Trigonal MgPb2Zn2S5 from first principles

MgPb2Zn2S5 was built from MgPb2Sn2S5 (R3m; itself made from PbS by substitution) by replacing Sn by Zn.

The geometry is from PBEsol (our DFT code, 420 eV cutoff) under symmetry constraints. Single-point runs followed with G0W0@PBEsol (VASP). Values from the machine-learned potential PET-OMat-S follow a separate relaxation.

Computing times, on virtual CPUs of a shared AMD EPYC server
Method | k-points | One run
PBEsol (our DFT code) | 9×9×9 | 2.3 min on 1 CPU
OFR2 (VASP) | 9×9×9 | not given
HSE06 (our DFT code) | 9×9×9 | 85 s on 16 CPUs
HSE06 (VASP) | 5×5×5 | not given
G0W0@PBEsol (VASP) | 4×4×4 | not given
PET-OMat-S | n/a | under 1 s on 1 CPU
One run is the wall time to compute the 10-atom cell from scratch, at fixed geometry with those k-points, plus any analysis of its bands, orbitals and charges, which differs between methods.

A machine-learned potential finds that this structure, once disturbed, distorts and gains at least 122 meV per atom. The G0W0@PBEsol gap is rough, as its basis and k-mesh aren't fully converged. Spin-orbit coupling is left out of the properties listed below, though the crystal holds Pb. The formation energy's elemental references include the S8 molecule.

The crystal is trigonal (R3m). Its primitive cell in extended XYZ format, in Å:
10
Lattice="1.8936 3.2798 0 -1.8936 3.2798 0 0 -2.1865 15.9292" pbc="T T T"
Mg 0 4.373 6.569
S 0 4.373 1.29
S 0 0 5.143
S 0 2.187 8.04
S 0 4.373 10.732
S 0 0 14.58
Zn 0 4.373 15.917
Zn 0 0 9.444
Pb 0 2.187 3.231
Pb 0 2.187 12.665

Band gap (eV): PBEsol gives 0.32, G0W0@PBEsol gives 0.85
Formation energy (eV/atom): PBEsol gives −0.695, PET-OMat-S gives −0.649
Volume per atom (Å³): PBEsol gives 19.79, PET-OMat-S gives 20.75
Harmonic-mean electron mass (m_e): PBEsol gives 0.250
Harmonic-mean hole mass (m_e): PBEsol gives 0.35

In PBEsol the gap is indirect; the valence edge is mainly S p; the conduction edge is mainly Zn s and Pb p. The hybrid HSE06 in our DFT code disagrees on the band gap, giving 1.09 eV.

At 0 K, PBEsol finds no imaginary vibration at the zone centre, though PET-OMat-S finds it unstable, with imaginary vibration at the zone centre (down to 32i cm⁻¹).